Crystal record: TiNbCAs (P-3m1)

This crystal was built from TaNbCAs (P-3m1) by replacing Ta by Ti.

The DFT code relaxed the cell in r2SCAN, with the DFT code's soft PAW datasets, plane waves to 500 eV, Gaussian smearing of 0.1 eV. A copy was also relaxed with PBEsol.

Computing times, on virtual CPUs of a shared AMD EPYC server
Method | k-points | One run
r2SCAN | 14×14×3 | 44 s on 1 CPU
PBEsol | 14×14×3 | 27 s on 1 CPU
r2SCAN+SOC | 14×14×3 | 93 s on 1 CPU
HSEsol | 11×11×3 | 30 s on 6 CPUs
HSE06 | 11×11×3 | 31 s on 6 CPUs
One run is the wall time to compute the 8-atom cell from scratch, at fixed geometry with those k-points, plus any analysis of its bands, orbitals and charges, which differs between methods.

The formation energy's elemental references include diamond-cubic C. The resistivity is only the part that phonons cause in a perfect, ordered crystal, by the Boltzmann equation with harmonic phonons and no thermal expansion. In tests, half of 74 compounds measured 1.1 to 2 times r2SCAN's value, or 1.2 to 2.1 times PBEsol's, in part from their defects. A quarter measured more, carbides often several times as much, and a few about a third less than was computed. The mean over directions is the inverse of the mean conductivity, and is near a polycrystal's value.

Property | Method and value
Formation energy (eV/atom) | r2SCAN gives −0.941, PBEsol gives −0.889
Volume per atom (Å³) | r2SCAN gives 13.82, PBEsol gives 13.49
Resistivity from phonons at 300 K (mean over directions), in μΩ cm | r2SCAN gives 24.1, PBEsol gives 20.0
Bulk modulus (GPa) | PBEsol gives 204

It has no band gap in r2SCAN, and the states at the Fermi level are mainly Ti d and Nb d. It has none in HSEsol or HSE06 either.

At 0 K, r2SCAN finds no imaginary vibration in a supercell of 400 atoms.

The crystal is trigonal (P-3m1). Its primitive cell in JSON:
{"lattice_angstrom": [[3.2806, 0.0, 0.0], [-1.6403, 2.8411, 0.0], [0.0, 0.0, 11.8649]], "species": ["C", "C", "As", "As", "Nb", "Nb", "Ti", "Ti"], "fractional": [[0.0, 0.0, 0.0], [0.0, 0.0, 0.5], [0.3333, 0.6667, 0.754], [0.6667, 0.3333, 0.246], [0.3333, 0.6667, 0.4027], [0.6667, 0.3333, 0.5973], [0.3333, 0.6667, 0.094], [0.6667, 0.3333, 0.906]]}